Computed properties of UIrSn2 (Immm)

UIrSn2 was built from UIrGe2 (Immm) by replacing Ge by Sn.

Method
Structure relaxed by PBEsol in the program VASP. Relaxed separately: the machine-learned potential PET-OMat-S.

Computing times, on virtual CPUs of a shared Intel Xeon server
Method | k-points | One run
PBEsol (VASP) | 7×7×7 | not given
MS1 (VASP) | 7×7×7 | not given
r2SCAN (our DFT code) | 7×7×7 | 5.1 min on 16 CPUs
PET-OMat-S | n/a | under 1 s on 1 CPU
One run is the wall time to compute the 16-atom cell from scratch, at fixed geometry with those k-points, plus any analysis of its bands, orbitals and charges, which differs between methods.

A machine-learned potential finds that this structure, once disturbed, distorts and gains at least 36 meV per atom. In compounds of U, Np and Pu the orbital moment opposes the spin and is usually the larger, so a spin moment doesn't compare with a measured moment. Several 5f metals to which DFT gives moments, such as δ-Pu and UAl2, really have no magnetic order. Spin-orbit coupling is left out of the properties listed below, though it is strong in a 5f shell. Spin-orbit coupling splits 5f bands by about 1 eV, so the gaps, masses and densities of states of a method without it are rough. PBEsol: Without a Hubbard U, the 5f levels lie too near the Fermi level, and PBEsol's volumes for magnetic 5f compounds are typically 4 to 5% below the measured ones. The density of states is a broadened average over interpolated bands, and can be 20% or more from the value at the Fermi level itself. Bulk UIrSn2 was computed with parallel spins. At its relaxed geometry under PBEsol, one antiparallel start ends within 15 meV per magnetic atom, so the true order is left open.

Structure
data_UIrSn2
_symmetry_space_group_name_H-M 'Immm'
_symmetry_Int_Tables_number 71
_cell_length_a 4.504
_cell_length_b 9.444
_cell_length_c 16.783
_cell_angle_alpha 90
_cell_angle_beta 90
_cell_angle_gamma 90
loop_
_atom_site_label
_atom_site_fract_x
_atom_site_fract_y
_atom_site_fract_z
Sn1 0.5 0 0.0812
Sn2 0 0 0.4206
Sn3 0 0.1592 0.1999
Ir1 0 0.2473 0.3562
U1 0 0.2732 0
U2 0 0.5 0.2051

Properties
Method | Formation energy (eV/atom) | Spin moment per atom (μB) | Volume per atom (Å³) | Density of states within 0.4 eV of E_F (states/eV per atom)
PBEsol | −0.106 | 0.57 | 22.31 | 1.88
PET-OMat-S | −0.178 | n/a | 23.27 | n/a

It has no band gap in PBEsol, and the states at the Fermi level are mainly U f. r2SCAN in our DFT code disagrees on the density of states within 0.4 eV of E_F, giving 0.71 states/eV per atom. MS1 in the program VASP disagrees on the density of states within 0.4 eV of E_F, giving 0.84 states/eV per atom.

Stability
At 0 K, PET-OMat-S finds it unstable, with imaginary vibration at the zone centre (down to 30i cm⁻¹).